HfTa2CN2 (P3m1)

This crystal was modelled from HfZr2CN2 (P3m1; itself made from ZrN by substitution) by replacing Zr by Ta.

Method
PBEsol: plane-wave DFT (VASP), gave the structure
PET-OMAD-S: machine-learned potential, relaxed for itself

Computing times, on virtual CPUs of a shared server
Method | k-points | One run
PBEsol (VASP) | 12×12×5 | 55 s on 1 CPU
r2SCAN (VASP) | 12×12×5 | 2.1 min on 1 CPU
PET-OMAD-S | n/a | under 1 s on 1 CPU
One run is the wall time to compute the 6-atom cell from scratch, at fixed geometry with those k-points, plus any analysis of its bands, orbitals and charges, which differs between methods.

A machine-learned potential finds that this structure, once disturbed, distorts and gains at least 12 meV per atom. The formation energy's elemental references include diamond-cubic C. The plasma energy is the unscreened one, from the bands' slopes on the Fermi surface, which was sampled on a fine grid of its own, and not on the k-mesh. It is not the plasmon's energy, which is shifted by transitions between bands. Among metals that have been measured, Drude fits to optical data mostly come within 10% of such values for simple and noble metals. They are up to about 40% lower for transition metals and their compounds, and lower still for strongly correlated ones. The mean over directions is a root mean square. Spin-orbit coupling can matter with Hf and Ta: in tests on metals with 5d elements, it lowered the plasma energy by 5% typically and 17% at most. The product ρλ of resistivity and mean free path follows from the Fermi surface alone, which was sampled on a fine grid of its own, and not on the k-mesh. It assumes one mean free path λ for all electrons, and gives neither ρ nor λ by itself. The smaller it is, the less resistivity a thin film's or wire's surfaces add. As a guide to real films it is rough: among metals that have been measured, fits to resistivity against thickness match it for some, and are larger for most, at times tenfold. The mean over directions is a harmonic one. Spin-orbit coupling can matter with Hf and Ta: in tests on W and Pt, it raised ρλ by 10 to 25%.

Structure
The crystal is trigonal (P3m1). Its primitive cell in extended XYZ format, in Å:
6
Lattice="3.1394 0 0 -1.5697 2.7188 0 0 0 7.7119" pbc="T T T"
C 0 1.813 2.624
N 0 0 7.652
N 1.57 0.906 5.166
Ta 0 1.813 6.393
Ta 0 0 3.859
Hf 1.57 0.906 1.298

Properties
Property | PBEsol | PET-OMAD-S
Formation energy (eV/atom) | −1.190 | −1.198
Volume per atom (Å³) | 10.97 | 10.96
Drude plasma energy (mean over directions), in eV | 8.16 | n/a
Resistivity times mean free path, ρλ (mean over directions), in 10⁻¹⁶ Ω m² | 6.69 | n/a

It has no band gap in PBEsol, and the states at the Fermi level are mainly Ta d.

Stability
At 0 K, PET-OMAD-S finds it unstable, with imaginary vibration in a supercell of 24 atoms (down to 155i cm⁻¹).